Relaxed structures: Mg2CdZnSe4

One point defect at a time was put into Mg2CdZnSe4: Cd vacancy; O interstitial. The perfect cell has 32 atoms. Its lattice was held, and the atoms relaxed.

Mg2CdZnSe4 (P3m1), relaxed in r2SCAN:
{"group": "P3m1", "cell": {"a": 4.188, "c": 13.709}, "sites": [["Cd", "1c", "2/3", "1/3", 0.7483], ["Mg", "1b", "1/3", "2/3", 0.0032], ["Mg", "1c", "2/3", "1/3", 0.2538], ["Se", "1b", "1/3", "2/3", 0.1911], ["Se", "1b", "1/3", "2/3", 0.6753], ["Se", "1c", "2/3", "1/3", 0.4424], ["Se", "1c", "2/3", "1/3", 0.9415], ["Zn", "1b", "1/3", "2/3", 0.4961]]}

Mg2CdZnSe4 (P3m1), relaxed in r2SCAN+rVV10:
{"group": "P3m1", "cell": {"a": 4.169, "c": 13.663}, "sites": [["Cd", "1c", "2/3", "1/3", 0.2517], ["Mg", "1b", "1/3", "2/3", 0.9967], ["Mg", "1c", "2/3", "1/3", 0.746], ["Se", "1b", "1/3", "2/3", 0.3249], ["Se", "1b", "1/3", "2/3", 0.8089], ["Se", "1c", "2/3", "1/3", 0.0587], ["Se", "1c", "2/3", "1/3", 0.5573], ["Zn", "1b", "1/3", "2/3", 0.504]]}

A neutral Cd vacancy in Mg2CdZnSe4 (P3m1), 32-atom cell, spin-polarized, relaxed in r2SCAN:
{"group": "P3m1", "cell": {"a": 8.375, "c": 13.709}, "sites": [["Cd", "3d", 0.5042, 0.0085, 0.7463], ["Mg", "1a", 0, 0, 0.2507], ["Mg", "1b", "1/3", "2/3", 0], ["Mg", "3d", 0, 0.5, 0.2534], ["Mg", "3d", 0.3254, 0.1627, 0.0005], ["Se", "1a", 0, 0, 0.4412], ["Se", "1a", 0, 0, 0.9351], ["Se", "1b", "1/3", "2/3", 0.19], ["Se", "1b", "1/3", "2/3", 0.6765], ["Se", "3d", 0.3103, 0.1551, 0.6792], ["Se", "3d", 0.3344, 0.1672, 0.1907], ["Se", "3d", 0.5004, 0.0008, 0.4445], ["Se", "3d", 0.5008, 0.0017, 0.9396], ["Zn", "1b", "1/3", "2/3", 0.4972], ["Zn", "3d", 0.3314, 0.1657, 0.502]]}

A neutral Cd vacancy in Mg2CdZnSe4 (P3m1), 32-atom cell, spin-polarized, relaxed in PBEsol:
{"group": "P3m1", "cell": {"a": 8.338, "c": 13.643}, "sites": [["Cd", "3d", 0.505, 0.0101, 0.7456], ["Mg", "1a", 0, 0, 0.2524], ["Mg", "1b", "1/3", "2/3", 0.9985], ["Mg", "3d", 0.3203, 0.1602, 0.9991], ["Mg", "3d", 0.5001, 0.0001, 0.2541], ["Se", "1a", 0, 0, 0.4434], ["Se", "1a", 0, 0, 0.9247], ["Se", "1b", "1/3", "2/3", 0.1896], ["Se", "1b", "1/3", "2/3", 0.6777], ["Se", "3d", 0.3065, 0.1533, 0.681], ["Se", "3d", 0.3337, 0.1669, 0.1901], ["Se", "3d", 0.5006, 0.0012, 0.4463], ["Se", "3d", 0.5013, 0.0027, 0.9383], ["Zn", "1b", "1/3", "2/3", 0.4982], ["Zn", "3d", 0.3315, 0.1658, 0.5036]]}

A neutral Cd vacancy in Mg2CdZnSe4 (P3m1), 32-atom cell, spin-polarized, relaxed in r2SCAN+rVV10:
{"group": "P3m1", "cell": {"a": 8.337, "c": 13.663}, "sites": [["Cd", "3d", 0.3236, 0.1618, 0.7462], ["Mg", "1b", "1/3", "2/3", 0.2511], ["Mg", "1c", "2/3", "1/3", 0.9997], ["Mg", "3d", 0.172, 0.3441, 0.9998], ["Mg", "3d", 0.3331, 0.1665, 0.2537], ["Se", "1b", "1/3", "2/3", 0.4415], ["Se", "1b", "1/3", "2/3", 0.9293], ["Se", "1c", "2/3", "1/3", 0.1902], ["Se", "1c", "2/3", "1/3", 0.6767], ["Se", "3d", 0.1663, 0.3326, 0.1903], ["Se", "3d", 0.1805, 0.3609, 0.6803], ["Se", "3d", 0.3312, 0.1656, 0.9394], ["Se", "3d", 0.3321, 0.166, 0.4452], ["Zn", "1c", "2/3", "1/3", 0.4974], ["Zn", "3d", 0.1679, 0.3358, 0.5029]]}

A neutral O interstitial in Mg2CdZnSe4 (P3m1), 32-atom cell, relaxed in r2SCAN:
33
Lattice="8.3754 0 0 -4.1877 7.2533 0 0 0 13.7092" pbc="T T T"
Mg 2.091 6.063 0.044
O 1.461 0.906 0.075
Mg 4.476 2.614 0.072
Mg -2.119 6.284 0.146
Mg 0.124 2.31 0.177
Se 4.124 2.417 2.599
Se 2.078 6.064 2.621
Se -0.073 2.444 2.73
Se -2.121 6.025 2.705
Mg 2.025 1.202 3.475
Mg 6.211 1.213 3.503
Mg 4.144 4.83 3.496
Mg -0.006 4.865 3.495
Se 2.039 1.217 6.083
Se 6.217 1.202 6.082
Se 4.125 4.834 6.078
Se -0.033 4.858 6.065
Zn -0.071 2.445 6.759
Zn 4.142 2.425 6.813
Zn -2.139 6.028 6.772
Zn 2.04 6.044 6.831
Se -0.17 2.541 9.215
Se -2.133 5.976 9.224
Se 4.137 2.418 9.272
Se 2.031 6.029 9.292
Cd 1.897 1.208 9.891
Cd 6.229 1.191 10.269
Cd 4.136 4.835 10.281
Cd -0.049 4.894 10.43
Se 2.685 1.316 12.448
Se 6.411 1.227 12.9
Se 4.26 4.98 12.91
Se -0.027 4.795 13.052

A neutral O interstitial in Mg2CdZnSe4 (P3m1), 32-atom cell, relaxed in PBEsol:
33
Lattice="8.338 0 0 -4.169 7.221 0 0 0 13.6428" pbc="T T T"
Mg 2.077 6.045 0.026
O 1.523 0.925 0.087
Mg 4.481 2.623 0.058
Mg -2.09 6.257 0.142
Mg 0.16 2.302 0.162
Se 4.096 2.4 2.579
Se 2.066 6.035 2.601
Se -0.085 2.429 2.712
Se -2.122 5.981 2.696
Mg 2.005 1.187 3.453
Mg 6.17 1.204 3.496
Mg -0.004 4.84 3.486
Mg 4.112 4.795 3.493
Se 2.025 1.207 6.065
Se 6.183 1.191 6.074
Se -0.038 4.833 6.054
Se 4.099 4.804 6.074
Zn -0.073 2.428 6.726
Zn -2.136 6 6.742
Zn 4.116 2.405 6.794
Zn 2.025 6.013 6.807
Se 4.102 2.394 9.245
Se -0.192 2.546 9.17
Se -2.134 5.958 9.183
Se 2.02 5.998 9.256
Cd 1.853 1.21 9.849
Cd 6.196 1.181 10.214
Cd 4.117 4.805 10.222
Cd -0.059 4.888 10.372
Se 2.72 1.304 12.349
Se 6.408 1.23 12.818
Se 4.247 4.98 12.826
Se -0.032 4.773 12.973

A neutral O interstitial in Mg2CdZnSe4 (P3m1), 32-atom cell, relaxed in r2SCAN+rVV10:
33
Lattice="8.3375 0 0 -4.1687 7.2205 0 0 0 13.6631" pbc="T T T"
Mg 2.115 6.052 0.044
O 1.515 0.92 0.113
Mg 4.474 2.608 0.054
Mg 0.17 2.316 0.176
Mg -2.073 6.268 0.153
Se 4.097 2.396 2.573
Se 2.076 6.037 2.613
Se -0.077 2.433 2.721
Se -2.115 5.986 2.703
Mg 2.01 1.189 3.46
Mg 6.175 1.209 3.493
Mg 0 4.843 3.484
Mg 4.122 4.792 3.489
Se -0.035 4.834 6.044
Se 2.017 1.204 6.065
Se 6.175 1.193 6.065
Se 4.098 4.798 6.064
Zn -0.082 2.432 6.729
Zn -2.136 5.992 6.742
Zn 4.109 2.402 6.805
Zn 2.028 6.014 6.808
Se -0.207 2.545 9.174
Se -2.128 5.917 9.185
Se 4.072 2.377 9.259
Se 2.026 6.002 9.259
Cd 1.819 1.164 9.837
Cd 6.178 1.184 10.244
Cd 4.108 4.79 10.249
Cd -0.039 4.878 10.405
Se 2.648 1.376 12.37
Se 6.422 1.237 12.856
Se 4.275 4.976 12.861
Se -0.004 4.798 13.014
